Relaxed structures: Na2ClBr

One point defect at a time was put into Na2ClBr: Cl-on-Br antisite; Na-on-Br antisite; Na vacancy. The perfect cell has 28 atoms. Its lattice was held, and the atoms relaxed.

A neutral Cl-on-Br antisite in Na2ClBr (R-3m), 28-atom cell, relaxed in LDA (GPAW):
{"group": "R-3", "cell": {"a": 10.526, "c": 19.494}, "sites": [["Br", "18f", 0.049, 0.2394, 0.6663], ["Cl", "3a", 0, 0, 0], ["Cl", "3b", 0, 0, 0.5], ["Cl", "18f", 0.0457, 0.2371, 0.1667], ["Na", "6c", 0, 0, 0.2459], ["Na", "18f", 0.046, 0.2311, 0.9141], ["Na", "18f", 0.049, 0.2395, 0.4216]]}

A neutral Na-on-Br antisite in Na2ClBr (R-3m), 28-atom cell, relaxed in LDA (GPAW):
{"group": "R-3", "cell": {"a": 10.526, "c": 19.494}, "sites": [["Br", "18f", 0.0452, 0.2363, 0.6677], ["Cl", "3b", 0, 0, 0.5], ["Cl", "18f", 0.0536, 0.2409, 0.1663], ["Na", "3a", 0, 0, 0], ["Na", "6c", 0, 0, 0.2439], ["Na", "18f", 0.0441, 0.2346, 0.4202], ["Na", "18f", 0.0511, 0.2519, 0.9084]]}

A neutral Na vacancy in Na2ClBr (R-3m), 28-atom cell, spin-polarized, relaxed in LDA (GPAW):
{"group": "R3", "cell": {"a": 10.526, "c": 19.494}, "sites": [["Br", "3a", 0, 0, 0.8561], ["Br", "9b", 0.0536, 0.2393, 0.524], ["Br", "9b", 0.1437, 0.7138, 0.8569], ["Cl", "3a", 0, 0, 0.3579], ["Cl", "9b", 0.0491, 0.2496, 0.0207], ["Cl", "9b", 0.1426, 0.7133, 0.3577], ["Na", "3a", 0, 0, 0.6139], ["Na", "9b", 0.0492, 0.2434, 0.7673], ["Na", "9b", 0.0504, 0.2376, 0.2786], ["Na", "9b", 0.1443, 0.7205, 0.1004], ["Na", "9b", 0.1466, 0.7114, 0.6176]]}
